Computed properties of Y6Au4AlGa (I4/mmm)

This crystal was modelled from Y3Au2Al (P4/mmm) by replacing 50% of the Al by Ga in an ordered pattern.

Our DFT code relaxed the cell in r2SCAN, with our DFT code's soft PAW datasets, plane waves to 500 eV, Gaussian smearing of 0.1 eV. A copy was also relaxed with the hybrid HSE06 (our DFT code), PBEsol (our DFT code) and the hybrid HSE12+SOC (our DFT code).

Computing times, on virtual CPUs of a shared AMD EPYC server
Method | k-points | One run
r2SCAN (our DFT code) | 6×6×6 | 68 s on 1 CPU
PBEsol (our DFT code) | 6×6×6 | 45 s on 1 CPU
mBEEF (VASP) | 6×6×6 | not given
r2SCAN+SOC (our DFT code) | 6×6×6 | 9.2 min on 12 CPUs
HSE12+SOC (our DFT code) | 6×6×6 | 11 min on 16 CPUs
HSE06 (our DFT code) | 6×6×6 | 60 s on 12 CPUs
One run is the wall time to compute the 12-atom cell from scratch, at fixed geometry with those k-points, plus any analysis of its bands, orbitals and charges, which differs between methods.

HSE06 tends to make a metal's bands too wide and its moments too large, so a GGA is often nearer to measurement. HSE12+SOC tends to make a metal's bands too wide and its moments too large, so a GGA is often nearer to measurement. HSE12 is a refit of the screened hybrid HSE06, with more exact exchange. The density of states is a broadened average over interpolated bands, and can be 20% or more from the value at the Fermi level itself.

The crystal is tetragonal (I4/mmm). Its primitive cell in POSCAR format:
Y6Au4AlGa
1.0
-3.5862 3.5862 0
-3.5862 -3.5862 0
3.5862 0 10.7917
Ga Al Y Au
1 1 6 4
Direct
0.25 0.75 0.5
0.75 0.25 0.5
0 0 0
0.5 0.5 0
0.1657 0.1657 0.3315
0.6657 0.6657 0.3315
0.3343 0.3343 0.6685
0.8343 0.8343 0.6685
0.0843 0.5843 0.1686
0.5867 0.0867 0.1735
0.4157 0.9157 0.8314
0.9133 0.4133 0.8265

At 0 K, PBEsol finds no imaginary vibration at the zone centre. Its r2SCAN energy of mixing from Y3Au2Al and Y3Au2Ga in the P4/mmm structure is +3 meV/atom.

Property | r2SCAN | HSE06 | PBEsol | HSE12+SOC
Formation energy (eV/atom) | −0.815 | −0.799 | −0.757 | n/a
Volume per atom (Å³) | 23.13 | 23.27 | 22.42 | 23.13
Bulk modulus (GPa) | 83 | 79 | 85 | n/a
Density of states within 0.4 eV of E_F (states/eV per atom) | 0.54 | 0.43 | 0.65 | 0.39
Shear modulus (GPa) | 36 | 38 | 35 | n/a
Debye temperature from elasticity (K) | 240 | 248 | 237 | n/a

It has no band gap in r2SCAN. It has none in HSE12+SOC or HSE06 either.